Relaxed structures: SnGeSSe

In SnGeSSe, every Ge atom was replaced by Zn, Cd or Pb. Each began in the structure of SnGeSSe, and the atoms and the lattice relaxed within its symmetry.

SnGeSSe (P2/m), unstable to distortion according to a learned potential, relaxed in PBEsol (GPAW):
{"group": "P2/m", "cell": {"a": 6.902, "b": 3.984, "c": 6.943, "beta": 109.3}, "sites": [["Ge", "1a", 0, 0, 0], ["Ge", "1e", 0.5, 0.5, 0], ["S", "2n", 0.2438, 0.5, 0.232], ["Se", "2m", 0.2562, 0, 0.7692], ["Sn", "1f", 0, 0.5, 0.5], ["Sn", "1g", 0.5, 0, 0.5]]}

SnGeSSe (P2/m), unstable to distortion according to a learned potential, relaxed in MS-B86bl (VASP):
{"group": "P2/m", "cell": {"a": 6.984, "b": 4.05, "c": 7.028, "beta": 109.44}, "sites": [["Ge", "1a", 0, 0, 0], ["Ge", "1e", 0.5, 0.5, 0], ["S", "2n", 0.2442, 0.5, 0.2329], ["Se", "2m", 0.2561, 0, 0.7688], ["Sn", "1f", 0, 0.5, 0.5], ["Sn", "1g", 0.5, 0, 0.5]]}

SnGeSSe (P2/m), unstable to distortion according to a learned potential, relaxed in AM05 (SIESTA):
{"group": "P2/m", "cell": {"a": 6.991, "b": 4.036, "c": 7.019, "beta": 109.35}, "sites": [["Ge", "1a", 0, 0, 0], ["Ge", "1e", 0.5, 0.5, 0], ["S", "2n", 0.2439, 0.5, 0.2321], ["Se", "2m", 0.2559, 0, 0.7683], ["Sn", "1f", 0, 0.5, 0.5], ["Sn", "1g", 0.5, 0, 0.5]]}

SnZnSSe (P2/m), unstable to distortion according to a learned potential, relaxed in r2SCAN (VASP):
{"group": "P2/m", "cell": {"a": 6.812, "b": 3.921, "c": 6.854, "beta": 109.4}, "sites": [["S", "2n", 0.2364, 0.5, 0.2222], ["Se", "2m", 0.2611, 0, 0.7913], ["Sn", "1f", 0, 0.5, 0.5], ["Sn", "1g", 0.5, 0, 0.5], ["Zn", "1a", 0, 0, 0], ["Zn", "1e", 0.5, 0.5, 0]]}

SnZnSSe (P2/m), unstable to distortion according to a learned potential, relaxed in PBEsol (GPAW):
{"group": "P2/m", "cell": {"a": 6.735, "b": 3.865, "c": 6.772, "beta": 109.42}, "sites": [["S", "2n", 0.2363, 0.5, 0.2209], ["Se", "2m", 0.262, 0, 0.7904], ["Sn", "1f", 0, 0.5, 0.5], ["Sn", "1g", 0.5, 0, 0.5], ["Zn", "1a", 0, 0, 0], ["Zn", "1e", 0.5, 0.5, 0]]}

SnZnSSe (P2/m), unstable to distortion according to a learned potential, relaxed in MS-B86bl (VASP):
{"group": "P2/m", "cell": {"a": 6.828, "b": 3.937, "c": 6.858, "beta": 109.24}, "sites": [["S", "2n", 0.2373, 0.5, 0.223], ["Se", "2m", 0.261, 0, 0.7918], ["Sn", "1f", 0, 0.5, 0.5], ["Sn", "1g", 0.5, 0, 0.5], ["Zn", "1a", 0, 0, 0], ["Zn", "1e", 0.5, 0.5, 0]]}

SnZnSSe (P2/m), unstable to distortion according to a learned potential, relaxed in AM05 (SIESTA):
{"group": "P2/m", "cell": {"a": 6.787, "b": 3.914, "c": 6.822, "beta": 109.3}, "sites": [["S", "2n", 0.2362, 0.5, 0.216], ["Se", "2m", 0.2618, 0, 0.7913], ["Sn", "1f", 0, 0.5, 0.5], ["Sn", "1g", 0.5, 0, 0.5], ["Zn", "1a", 0, 0, 0], ["Zn", "1e", 0.5, 0.5, 0]]}

SnCdSSe (P2/m), unstable to distortion according to a learned potential, relaxed in PBEsol (GPAW):
{"group": "P2/m", "cell": {"a": 6.895, "b": 4.052, "c": 7.004, "beta": 109.9}, "sites": [["Cd", "1a", 0, 0, 0], ["Cd", "1f", 0, 0.5, 0.5], ["S", "2n", 0.2381, 0.5, 0.2433], ["Se", "2m", 0.2279, 0, 0.7447], ["Sn", "1e", 0.5, 0.5, 0], ["Sn", "1g", 0.5, 0, 0.5]]}

SnCdSSe (P2/m), unstable to distortion according to a learned potential, relaxed in MS-B86bl (VASP):
{"group": "P2/m", "cell": {"a": 7.025, "b": 4.109, "c": 7.118, "beta": 109.69}, "sites": [["Cd", "1a", 0, 0, 0], ["Cd", "1f", 0, 0.5, 0.5], ["S", "2n", 0.2402, 0.5, 0.2444], ["Se", "2m", 0.2285, 0, 0.745], ["Sn", "1e", 0.5, 0.5, 0], ["Sn", "1g", 0.5, 0, 0.5]]}

SnCdSSe (P2/m), unstable to distortion according to a learned potential, relaxed in AM05 (SIESTA):
{"group": "P2/m", "cell": {"a": 6.946, "b": 4.084, "c": 7.068, "beta": 109.81}, "sites": [["Cd", "1a", 0, 0, 0], ["Cd", "1f", 0, 0.5, 0.5], ["S", "2n", 0.2351, 0.5, 0.2432], ["Se", "2m", 0.2262, 0, 0.744], ["Sn", "1e", 0.5, 0.5, 0], ["Sn", "1g", 0.5, 0, 0.5]]}

SnPbSSe (P2/m), unstable to distortion according to a learned potential, relaxed in MS-B86bl (VASP):
{"group": "P2/m", "cell": {"a": 7.366, "b": 4.253, "c": 7.367, "beta": 109.5}, "sites": [["Pb", "1a", 0, 0, 0], ["Pb", "1e", 0.5, 0.5, 0], ["S", "2n", 0.2524, 0.5, 0.2582], ["Se", "2m", 0.2472, 0, 0.7422], ["Sn", "1f", 0, 0.5, 0.5], ["Sn", "1g", 0.5, 0, 0.5]]}

SnPbSSe (P2/m), unstable to distortion according to a learned potential, relaxed in AM05 (SIESTA):
{"group": "P2/m", "cell": {"a": 7.337, "b": 4.234, "c": 7.34, "beta": 109.46}, "sites": [["Pb", "1a", 0, 0, 0], ["Pb", "1e", 0.5, 0.5, 0], ["S", "2n", 0.2527, 0.5, 0.2586], ["Se", "2m", 0.2472, 0, 0.7419], ["Sn", "1f", 0, 0.5, 0.5], ["Sn", "1g", 0.5, 0, 0.5]]}

SnCdSSe (P2/m), held on the lattice of SnGeSSe, relaxed in r2SCAN (VASP):
{"group": "P2/m", "cell": {"a": 6.988, "b": 4.035, "c": 7.021, "beta": 109.34}, "sites": [["Cd", "1a", 0, 0, 0], ["Cd", "1e", 0.5, 0.5, 0], ["S", "2n", 0.2442, 0.5, 0.2383], ["Se", "2m", 0.255, 0, 0.7706], ["Sn", "1f", 0, 0.5, 0.5], ["Sn", "1g", 0.5, 0, 0.5]]}

SnCdSSe (P2/m), held on the lattice of SnGeSSe, relaxed in PBEsol (GPAW):
{"group": "P2/m", "cell": {"a": 6.902, "b": 3.984, "c": 6.943, "beta": 109.3}, "sites": [["Cd", "1a", 0, 0, 0], ["Cd", "1e", 0.5, 0.5, 0], ["S", "2n", 0.2435, 0.5, 0.2376], ["Se", "2m", 0.2553, 0, 0.7716], ["Sn", "1f", 0, 0.5, 0.5], ["Sn", "1g", 0.5, 0, 0.5]]}

SnCdSSe (P2/m), held on the lattice of SnGeSSe, relaxed in MS-B86bl (VASP):
{"group": "P2/m", "cell": {"a": 6.984, "b": 4.05, "c": 7.028, "beta": 109.44}, "sites": [["Cd", "1a", 0, 0, 0], ["Cd", "1e", 0.5, 0.5, 0], ["S", "2n", 0.2446, 0.5, 0.2395], ["Se", "2m", 0.2549, 0, 0.7708], ["Sn", "1f", 0, 0.5, 0.5], ["Sn", "1g", 0.5, 0, 0.5]]}

SnCdSSe (P2/m), held on the lattice of SnGeSSe, relaxed in AM05 (SIESTA):
{"group": "P2/m", "cell": {"a": 6.991, "b": 4.035, "c": 7.02, "beta": 109.34}, "sites": [["Cd", "1a", 0, 0, 0], ["Cd", "1e", 0.5, 0.5, 0], ["S", "2n", 0.2433, 0.5, 0.2347], ["Se", "2m", 0.2561, 0, 0.7735], ["Sn", "1f", 0, 0.5, 0.5], ["Sn", "1g", 0.5, 0, 0.5]]}
